Relaxed structures: CdZnSSe

Biaxial strain was applied to CdZnSSe in the (0001) plane. Positive strain is tensile. Indices refer to the conventional cell of the ordered crystal (P3m1). The atoms and the rest of the lattice relaxed, so that the only stress is the imposed one.

CdZnSSe (P3m1), -1% biaxial strain in the (0001) plane, relaxed in PBE (GPAW):
{"group": "P3m1", "cell": {"a": 4.044, "c": 6.865}, "sites": [["Cd", "1a", 0, 0, 0.5195], ["S", "1a", 0, 0, 0.89], ["Se", "1c", "2/3", "1/3", 0.3511], ["Zn", "1c", "2/3", "1/3", 0.9911]]}

CdZnSSe (P3m1), +1% biaxial strain in the (0001) plane, relaxed in PBE (GPAW):
{"group": "P3m1", "cell": {"a": 4.126, "c": 6.775}, "sites": [["Cd", "1a", 0, 0, 0.5154], ["S", "1a", 0, 0, 0.8921], ["Se", "1c", "2/3", "1/3", 0.3549], ["Zn", "1c", "2/3", "1/3", 0.9894]]}

CdZnSSe (P3m1), +2% biaxial strain in the (0001) plane, relaxed in PBE (GPAW):
{"group": "P3m1", "cell": {"a": 4.167, "c": 6.73}, "sites": [["Cd", "1a", 0, 0, 0.5134], ["S", "1a", 0, 0, 0.893], ["Se", "1c", "2/3", "1/3", 0.3567], ["Zn", "1c", "2/3", "1/3", 0.9886]]}

CdZnSSe (P3m1), +2% biaxial strain in the (0001) plane, other dimensions held, relaxed in PBE (GPAW):
{"group": "P3m1", "cell": {"a": 4.167, "c": 6.82}, "sites": [["Cd", "1a", 0, 0, 0.5143], ["S", "1a", 0, 0, 0.8915], ["Se", "1c", "2/3", "1/3", 0.3558], ["Zn", "1c", "2/3", "1/3", 0.9901]]}
